Relaxed structures: AgAu3Al4O8

In AgAu3Al4O8, every Al atom was replaced by In or Bi. Each began in the structure of AgAu3Al4O8, and the atoms and the lattice relaxed within its symmetry.

AgAu3In4O8 (Imm2), relaxed in PBEsol (VASP):
{"group": "Imm2", "cell": {"a": 3.307, "b": 24.816, "c": 5.717}, "sites": [["Ag", "2b", 0, 0.5, 0.6653], ["Au", "2a", 0, 0, 0.6671], ["Au", "4d", 0, 0.2503, 0.3335], ["In", "4d", 0, 0.1257, 0.0014], ["In", "4d", 0, 0.3747, 0.9987], ["O", "4d", 0, 0.0816, 0.6668], ["O", "4d", 0, 0.1683, 0.336], ["O", "4d", 0, 0.3324, 0.3311], ["O", "4d", 0, 0.4163, 0.6663]]}

AgAu3Bi4O8 (Imm2), relaxed in PBEsol (VASP):
{"group": "Imm2", "cell": {"a": 3.574, "b": 23.736, "c": 6.645}, "sites": [["Ag", "2b", 0, 0.5, 0.4057], ["Au", "2a", 0, 0, 0.259], ["Au", "4d", 0, 0.2455, 0.6779], ["Bi", "4d", 0, 0.1387, 0.0019], ["Bi", "4d", 0, 0.3852, 0.9903], ["O", "4d", 0, 0.0836, 0.2704], ["O", "4d", 0, 0.1631, 0.6126], ["O", "4d", 0, 0.3283, 0.7293], ["O", "4d", 0, 0.412, 0.3851]]}
